Relaxed structures: Zr2Zn3

One point defect at a time was put into Zr2Zn3: Zn vacancy (4-fold site); Zn vacancy (9-fold site); Zn-on-Zr antisite. The perfect cell has 30 atoms. Its lattice was held, and the atoms relaxed.

Zr2Zn3 (P4/mbm), relaxed in PBEsol:
{"group": "P4/mbm", "cell": {"a": 6.473, "c": 4.139}, "sites": [["Zn", "2b", 0, 0, 0.5], ["Zn", "4h", 0.1337, 0.3663, 0.5], ["Zr", "4g", 0.1705, 0.6705, 0]]}

A neutral Zn vacancy (4-fold site) in Zr2Zn3 (P4/mbm), 30-atom cell, relaxed in r2SCAN:
{"group": "P4/m", "cell": {"a": 6.516, "c": 12.558}, "sites": [["Zn", "1c", 0.5, 0.5, 0], ["Zn", "2g", 0, 0, 0.3244], ["Zn", "2h", 0.5, 0.5, 0.3346], ["Zn", "4j", 0.1272, 0.3547, 0], ["Zn", "8l", 0.1323, 0.3649, 0.3344], ["Zr", "4k", 0.1695, 0.6702, 0.5], ["Zr", "8l", 0.1741, 0.6636, 0.1689]]}

A neutral Zn vacancy (4-fold site) in Zr2Zn3 (P4/mbm), 30-atom cell, relaxed in PBEsol:
{"group": "P4/m", "cell": {"a": 6.473, "c": 12.418}, "sites": [["Zn", "1c", 0.5, 0.5, 0], ["Zn", "2g", 0, 0, 0.3254], ["Zn", "2h", 0.5, 0.5, 0.335], ["Zn", "4j", 0.1256, 0.3517, 0], ["Zn", "8l", 0.1326, 0.3648, 0.3343], ["Zr", "4k", 0.1693, 0.6699, 0.5], ["Zr", "8l", 0.1738, 0.6633, 0.1689]]}

A neutral Zn vacancy (9-fold site) in Zr2Zn3 (P4/mbm), 30-atom cell, relaxed in r2SCAN:
{"group": "Amm2", "cell": {"a": 12.558, "b": 9.215, "c": 9.215}, "sites": [["Zn", "2a", 0, 0, 0.1087], ["Zn", "4c", 0.3312, 0, 0.8664], ["Zn", "4c", 0.3329, 0, 0.1341], ["Zn", "4d", 0, 0.1343, 0.5006], ["Zn", "4d", 0, 0.2483, 0.2501], ["Zn", "8f", 0.3322, 0.132, 0.5018], ["Zn", "8f", 0.3323, 0.2495, 0.251], ["Zr", "2b", 0.5, 0, 0.3307], ["Zr", "2b", 0.5, 0, 0.6718], ["Zr", "4c", 0.1612, 0, 0.6754], ["Zr", "4c", 0.1633, 0, 0.3276], ["Zr", "4e", 0.5, 0.1704, 0.0006], ["Zr", "8f", 0.168, 0.1727, 0.0004]]}

A neutral Zn vacancy (9-fold site) in Zr2Zn3 (P4/mbm), 30-atom cell, relaxed in PBEsol:
{"group": "Amm2", "cell": {"a": 12.418, "b": 9.154, "c": 9.154}, "sites": [["Zn", "2a", 0, 0, 0.1106], ["Zn", "4c", 0.3314, 0, 0.8656], ["Zn", "4c", 0.3327, 0, 0.1338], ["Zn", "4d", 0, 0.1346, 0.5002], ["Zn", "4d", 0, 0.2496, 0.2507], ["Zn", "8f", 0.3317, 0.1322, 0.5022], ["Zn", "8f", 0.3322, 0.2493, 0.2511], ["Zr", "2b", 0.5, 0, 0.3308], ["Zr", "2b", 0.5, 0, 0.6714], ["Zr", "4c", 0.1599, 0, 0.6761], ["Zr", "4c", 0.1631, 0, 0.3277], ["Zr", "4e", 0.5, 0.1704, 0.0005], ["Zr", "8f", 0.1675, 0.1719, 0.9996]]}

A neutral Zn-on-Zr antisite in Zr2Zn3 (P4/mbm), 30-atom cell, relaxed in r2SCAN:
{"group": "Amm2", "cell": {"a": 12.558, "b": 9.215, "c": 9.215}, "sites": [["Zn", "2a", 0, 0, 0.6645], ["Zn", "2b", 0.5, 0, 0.1346], ["Zn", "2b", 0.5, 0, 0.8701], ["Zn", "4c", 0.1601, 0, 0.8534], ["Zn", "4c", 0.1636, 0, 0.1277], ["Zn", "4e", 0.5, 0.1354, 0.4981], ["Zn", "4e", 0.5, 0.2497, 0.7492], ["Zn", "8f", 0.1643, 0.1314, 0.5089], ["Zn", "8f", 0.1684, 0.2425, 0.2543], ["Zr", "2a", 0, 0, 0.331], ["Zr", "4c", 0.3322, 0, 0.3311], ["Zr", "4c", 0.3372, 0, 0.6708], ["Zr", "4d", 0, 0.171, 0.9959], ["Zr", "8f", 0.3302, 0.17, 0.9986]]}

A neutral Zn-on-Zr antisite in Zr2Zn3 (P4/mbm), 30-atom cell, relaxed in PBEsol:
{"group": "Amm2", "cell": {"a": 12.418, "b": 9.154, "c": 9.154}, "sites": [["Zn", "2a", 0, 0, 0.6651], ["Zn", "2b", 0.5, 0, 0.1351], ["Zn", "2b", 0.5, 0, 0.8702], ["Zn", "4c", 0.1603, 0, 0.8529], ["Zn", "4c", 0.1635, 0, 0.1277], ["Zn", "4e", 0.5, 0.1356, 0.4976], ["Zn", "4e", 0.5, 0.2494, 0.7488], ["Zn", "8f", 0.1645, 0.1315, 0.5094], ["Zn", "8f", 0.1687, 0.2424, 0.2546], ["Zr", "2a", 0, 0, 0.3313], ["Zr", "4c", 0.3319, 0, 0.3314], ["Zr", "4c", 0.3375, 0, 0.6704], ["Zr", "4d", 0, 0.1708, 0.9954], ["Zr", "8f", 0.3302, 0.1697, 0.9985]]}
